Triclinic Pb2Sn2HgTe5 from first principles

This crystal was modelled from Cd2Sn2HgSe5 (C2/m; itself made from CdSe by substitution) by replacing Se by Te, then rearranging the Sn and Hg atoms into a pattern of space group Cm, then replacing Cd by Pb.

PBEsol: plane-wave DFT, gave the structure
HSE06: hybrid DFT, at the PBEsol geometry
PET-OMAD-S: machine-learned potential, relaxed for itself

Computing times, on virtual CPUs of a shared AMD EPYC server
Method | k-points | One run
PBEsol | 6×5×5 | 4.8 min on 1 CPU
HSE06 | 6×5×5 | 4.3 min on 8 CPUs
PET-OMAD-S | n/a | under 1 s on 1 CPU
One run is the wall time to compute the 10-atom cell from scratch, at fixed geometry with those k-points, plus any analysis of its bands, orbitals and charges, which differs between methods.

HSE06 tends to make a metal's bands too wide and its moments too large, so a GGA is often nearer to measurement. The density of states is a broadened average over interpolated bands, and can be 20% or more from the value at the Fermi level itself.

The crystal is triclinic (P1). Its primitive cell in POSCAR format:
Pb2Sn2HgTe5
1.0
0.0015 6.2856 0.0024
-7.0461 3.1413 0.0038
-0.0027 3.1455 7.033
Te Pb Sn Hg
5 2 2 1
Direct
0.9965 0.001 0.995
0.2038 0.1853 0.3975
0.4011 0.3983 0.7914
0.5874 0.607 0.2102
0.7994 0.8121 0.5994
0.8933 0.4069 0.8022
0.0996 0.5926 0.2037
0.7042 0.1991 0.3929
0.4997 0.0015 0.9982
0.315 0.7963 0.6095

Method | Formation energy (eV/atom) | Volume per atom (Å³) | Bulk modulus (GPa) | Density of states at E_F (states/eV per atom)
PBEsol | −0.259 | 31.15 | n/a | 0.27
HSE06 | n/a | n/a | n/a | 0.16
PET-OMAD-S | −0.269 | 31.13 | 41 | n/a

It has no band gap in PBEsol. It has none in HSE06 either. r2SCAN in a DFT program has no result, as it relaxes the crystal to another structure.

At 0 K, PET-OMAD-S finds no imaginary vibration in a supercell of 80 atoms.